Relaxed structures: LiAl

Hydrostatic pressure was applied to LiAl. The atoms and the lattice relaxed at each pressure.

LiAl (Fd-3m), relaxed in LDA (GPAW):
{"group": "Fd-3m", "origin": 2, "cell": {"a": 6.259}, "sites": [["Al", "8b", 0.125, 0.125, 0.625], ["Li", "8a", 0.125, 0.125, 0.125]]}

LiAl (Fd-3m), at 2.5 GPa, relaxed in r2SCAN (VASP):
{"group": "Fd-3m", "origin": 2, "cell": {"a": 6.238}, "sites": [["Al", "8b", 0.125, 0.125, 0.625], ["Li", "8a", 0.125, 0.125, 0.125]]}

LiAl (Fd-3m), at 2.5 GPa, relaxed in LDA (GPAW):
{"group": "Fd-3m", "origin": 2, "cell": {"a": 6.169}, "sites": [["Al", "8b", 0.125, 0.125, 0.625], ["Li", "8a", 0.125, 0.125, 0.125]]}

LiAl (Fd-3m), at 2.5 GPa, relaxed in rSCAN (GPAW):
{"group": "Fd-3m", "origin": 2, "cell": {"a": 6.249}, "sites": [["Al", "8b", 0.125, 0.125, 0.625], ["Li", "8a", 0.125, 0.125, 0.125]]}

LiAl (Fd-3m), at 2.5 GPa, relaxed in PBEsol (SIESTA):
{"group": "Fd-3m", "origin": 2, "cell": {"a": 6.243}, "sites": [["Al", "8b", 0.125, 0.125, 0.625], ["Li", "8a", 0.125, 0.125, 0.125]]}

LiAl (Fd-3m), at 5 GPa, relaxed in r2SCAN (VASP):
{"group": "Fd-3m", "origin": 2, "cell": {"a": 6.155}, "sites": [["Al", "8b", 0.125, 0.125, 0.625], ["Li", "8a", 0.125, 0.125, 0.125]]}

LiAl (Fd-3m), at 5 GPa, relaxed in LDA (GPAW):
{"group": "Fd-3m", "origin": 2, "cell": {"a": 6.093}, "sites": [["Al", "8b", 0.125, 0.125, 0.625], ["Li", "8a", 0.125, 0.125, 0.125]]}

LiAl (Fd-3m), at 5 GPa, relaxed in rSCAN (GPAW):
{"group": "Fd-3m", "origin": 2, "cell": {"a": 6.169}, "sites": [["Al", "8b", 0.125, 0.125, 0.625], ["Li", "8a", 0.125, 0.125, 0.125]]}

LiAl (Fd-3m), at 5 GPa, relaxed in PBEsol (SIESTA):
{"group": "Fd-3m", "origin": 2, "cell": {"a": 6.164}, "sites": [["Al", "8b", 0.125, 0.125, 0.625], ["Li", "8a", 0.125, 0.125, 0.125]]}

LiAl (Fd-3m), at 7.5 GPa, relaxed in r2SCAN (VASP):
{"group": "Fd-3m", "origin": 2, "cell": {"a": 6.086}, "sites": [["Al", "8b", 0.125, 0.125, 0.625], ["Li", "8a", 0.125, 0.125, 0.125]]}

LiAl (Fd-3m), at 7.5 GPa, relaxed in LDA (GPAW):
{"group": "Fd-3m", "origin": 2, "cell": {"a": 6.027}, "sites": [["Al", "8b", 0.125, 0.125, 0.625], ["Li", "8a", 0.125, 0.125, 0.125]]}

LiAl (Fd-3m), at 7.5 GPa, relaxed in rSCAN (GPAW):
{"group": "Fd-3m", "origin": 2, "cell": {"a": 6.1}, "sites": [["Al", "8b", 0.125, 0.125, 0.625], ["Li", "8a", 0.125, 0.125, 0.125]]}

LiAl (Fd-3m), at 7.5 GPa, relaxed in PBEsol (SIESTA):
{"group": "Fd-3m", "origin": 2, "cell": {"a": 6.095}, "sites": [["Al", "8b", 0.125, 0.125, 0.625], ["Li", "8a", 0.125, 0.125, 0.125]]}
